Tetragonal Cs2BrI from first principles

The starting structure is that of TlBr (Pm-3m), with half of the Br replaced by I and Tl replaced by Cs in one ordered arrangement.

Quantum ESPRESSO relaxed the cell in PBE, with GBRV 1.5 ultrasoft PBE pseudopotentials, cutoffs of 40 Ry for the orbitals and 320 Ry for the density, and Gaussian smearing of 0.02 eV. That geometry also served for G0W0@PBE (VASP) and LDA (VASP). A copy was also relaxed with the machine-learned potential MACE-MPA-0.

The G0W0@PBE gap is rough, as its k-mesh is coarse. Spin-orbit coupling is left out of the properties listed below, though the crystal holds I. The formation energy's elemental references include the Br2 molecule and the I2 molecule.

The crystal is tetragonal (P4/mmm). Its primitive cell in JSON:
{"lattice_angstrom": [[-4.5229, 0.0, 0.0], [0.0, -4.5229, 0.0], [0.0, 0.0, 9.0646]], "species": ["Br", "I", "Cs", "Cs"], "fractional": [[0.5, 0.5, 0.0], [0.5, 0.5, 0.5], [0.0, 0.0, 0.7621], [0.0, 0.0, 0.2379]]}

Cs has 4 Br at 3.86 and 4 I at 3.98 Å.

Band gap (eV): PBE gives 3.67, G0W0@PBE gives 5.76, LDA gives 3.31
Formation energy (eV/atom): PBE gives −1.740, MACE-MPA-0 gives −1.764
Volume per atom (Å³): PBE gives 46.36, MACE-MPA-0 gives 46.36
Mean static permittivity: PBE gives 9.8
Bulk modulus (GPa): PBE gives 11, MACE-MPA-0 gives 11
Harmonic-mean electron mass (m_e): PBE gives 0.309
Mean electronic permittivity: PBE gives 3.09

In PBE the gap is indirect; the valence edge is mainly I p; the conduction edge is mainly Cs s.

At 0 K, PBE finds no imaginary vibration at the zone centre.

Computing times, on virtual CPUs of a shared server
Method | k-points | One run
PBE (Quantum ESPRESSO) | 6×6×3 | 2.1 min on 1 CPU
LDA (VASP) | 6×6×3 | not given
G0W0@PBE (VASP) | 3×3×2 | not given
MACE-MPA-0 | n/a | under 1 s on 1 CPU
One run is the wall time to compute the 4-atom cell from scratch, at fixed geometry with those k-points, plus any analysis of its bands, orbitals and charges, which differs between methods.